Relaxed structures: Ti6Ta2Mo

One point defect at a time was put into Ti6Ta2Mo: Ta vacancy; Ti-on-Ta antisite. The perfect cell has 27 atoms. Its lattice was held, and the atoms relaxed.

Ti6Ta2Mo (P-3), relaxed in r2SCAN:
{"group": "P-3", "cell": {"a": 7.937, "c": 2.827}, "sites": [["Mo", "1a", 0, 0, 0], ["Ta", "2d", "1/3", "2/3", 0.7754], ["Ti", "6g", 0.0075, 0.3254, 0.2687]]}

Ti6Ta2Mo (P-3), relaxed in r2SCAN+SOC:
{"group": "P-3", "cell": {"a": 7.934, "c": 2.828}, "sites": [["Mo", "1a", 0, 0, 0], ["Ta", "2d", "1/3", "2/3", 0.7763], ["Ti", "6g", 0.0079, 0.3257, 0.269]]}

A neutral Ta vacancy in Ti6Ta2Mo (P-3), 27-atom cell, relaxed in r2SCAN:
{"group": "R3", "cell": {"a": 13.746, "c": 8.481}, "sites": [["Mo", "9b", 0.0008, 0.6702, 0.9893], ["Ta", "3a", 0, 0, 0.3071], ["Ta", "3a", 0, 0, 0.7307], ["Ta", "9b", 0.0105, 0.3376, 0.7173], ["Ti", "9b", 0.1025, 0.5514, 0.9031], ["Ti", "9b", 0.1035, 0.8871, 0.5654], ["Ti", "9b", 0.108, 0.5566, 0.5557], ["Ti", "9b", 0.1885, 0.0995, 0.0773], ["Ti", "9b", 0.21, 0.775, 0.4176], ["Ti", "9b", 0.2159, 0.7725, 0.0744]]}

A neutral Ta vacancy in Ti6Ta2Mo (P-3), 27-atom cell, relaxed in PBEsol:
{"group": "R3", "cell": {"a": 13.58, "c": 8.427}, "sites": [["Mo", "9b", 0.0006, 0.6703, 0.3244], ["Ta", "3a", 0, 0, 0.0649], ["Ta", "3a", 0, 0, 0.6543], ["Ta", "9b", 0.0125, 0.3388, 0.0375], ["Ti", "9b", 0.1024, 0.5513, 0.2362], ["Ti", "9b", 0.1027, 0.8864, 0.8982], ["Ti", "9b", 0.108, 0.5558, 0.8881], ["Ti", "9b", 0.1857, 0.0984, 0.4124], ["Ti", "9b", 0.212, 0.7772, 0.7547], ["Ti", "9b", 0.2157, 0.7735, 0.4103]]}

A neutral Ta vacancy in Ti6Ta2Mo (P-3), 27-atom cell, relaxed in r2SCAN+SOC:
{"group": "R3", "cell": {"a": 13.742, "c": 8.484}, "sites": [["Mo", "9b", 0.0007, 0.6701, 0.9893], ["Ta", "3a", 0, 0, 0.3094], ["Ta", "3a", 0, 0, 0.7309], ["Ta", "9b", 0.0108, 0.3378, 0.7166], ["Ti", "9b", 0.1025, 0.5512, 0.903], ["Ti", "9b", 0.1036, 0.8873, 0.5652], ["Ti", "9b", 0.1079, 0.5564, 0.5554], ["Ti", "9b", 0.1876, 0.0991, 0.0774], ["Ti", "9b", 0.2101, 0.7752, 0.4179], ["Ti", "9b", 0.2156, 0.7726, 0.0744]]}

A neutral Ti-on-Ta antisite in Ti6Ta2Mo (P-3), 27-atom cell, relaxed in r2SCAN:
{"group": "R3", "cell": {"a": 13.746, "c": 8.481}, "sites": [["Mo", "9b", 0.0001, 0.6665, 0.3331], ["Ta", "3a", 0, 0, 0.4112], ["Ta", "3a", 0, 0, 0.7424], ["Ta", "9b", 0.0006, 0.3336, 0.924], ["Ti", "3a", 0, 0, 0.0764], ["Ti", "9b", 0.1026, 0.8818, 0.9104], ["Ti", "9b", 0.1029, 0.8823, 0.2442], ["Ti", "9b", 0.1034, 0.8811, 0.5777], ["Ti", "9b", 0.2141, 0.7778, 0.0891], ["Ti", "9b", 0.2146, 0.7784, 0.4221], ["Ti", "9b", 0.2156, 0.7771, 0.756]]}

A neutral Ti-on-Ta antisite in Ti6Ta2Mo (P-3), 27-atom cell, relaxed in PBEsol:
{"group": "R3", "cell": {"a": 13.58, "c": 8.427}, "sites": [["Mo", "9b", 0.0002, 0.6669, 0.9996], ["Ta", "3a", 0, 0, 0.0694], ["Ta", "3a", 0, 0, 0.7378], ["Ta", "9b", 0.0006, 0.3335, 0.2651], ["Ti", "3a", 0, 0, 0.4038], ["Ti", "9b", 0.1025, 0.8821, 0.2419], ["Ti", "9b", 0.1028, 0.8826, 0.5756], ["Ti", "9b", 0.1033, 0.8814, 0.9093], ["Ti", "9b", 0.2145, 0.7782, 0.4238], ["Ti", "9b", 0.2148, 0.7789, 0.757], ["Ti", "9b", 0.216, 0.7776, 0.0907]]}

A neutral Ti-on-Ta antisite in Ti6Ta2Mo (P-3), 27-atom cell, relaxed in r2SCAN+SOC:
{"group": "R3", "cell": {"a": 13.742, "c": 8.484}, "sites": [["Mo", "9b", 0.0001, 0.6665, 0.3332], ["Ta", "3a", 0, 0, 0.4107], ["Ta", "3a", 0, 0, 0.7421], ["Ta", "9b", 0.0005, 0.3336, 0.924], ["Ti", "3a", 0, 0, 0.0761], ["Ti", "9b", 0.1025, 0.8819, 0.9103], ["Ti", "9b", 0.1029, 0.8824, 0.2442], ["Ti", "9b", 0.1033, 0.8811, 0.5777], ["Ti", "9b", 0.2142, 0.778, 0.0892], ["Ti", "9b", 0.2147, 0.7786, 0.4223], ["Ti", "9b", 0.2156, 0.7773, 0.7561]]}
